Relaxed structures: Pt6Ge2Si

In Pt6Ge2Si, every Pt atom was replaced by Co, Ni or Pd. Each began in the structure of Pt6Ge2Si, and the atoms and the lattice relaxed within its symmetry.

Pt6Ge2Si (P-6), unstable to distortion according to a learned potential, relaxed in PBEsol:
{"group": "P-6", "cell": {"a": 6.66, "c": 3.506}, "sites": [["Ge", "1b", 0, 0, 0.5], ["Ge", "1c", "1/3", "2/3", 0], ["Pt", "3j", 0.2861, 0.0032, 0], ["Pt", "3k", 0.3902, 0.3753, 0.5], ["Si", "1e", "2/3", "1/3", 0]]}

Ni6Ge2Si (P-6), relaxed in PBEsol:
{"group": "P-6", "cell": {"a": 6.473, "c": 2.796}, "sites": [["Ge", "1b", 0, 0, 0.5], ["Ge", "1c", "1/3", "2/3", 0], ["Ni", "3j", 0.295, 0.0031, 0], ["Ni", "3k", 0.3817, 0.3705, 0.5], ["Si", "1e", "2/3", "1/3", 0]]}

Co6Ge2Si (P-6), held on the lattice of Pt6Ge2Si, spin-polarized, relaxed in PBEsol:
{"group": "P-6", "cell": {"a": 6.66, "c": 3.506}, "sites": [["Co", "3j", 0.2697, 0.0025, 0], ["Co", "3k", 0.4408, 0.3493, 0.5], ["Ge", "1b", 0, 0, 0.5], ["Ge", "1c", "1/3", "2/3", 0], ["Si", "1e", "2/3", "1/3", 0]]}
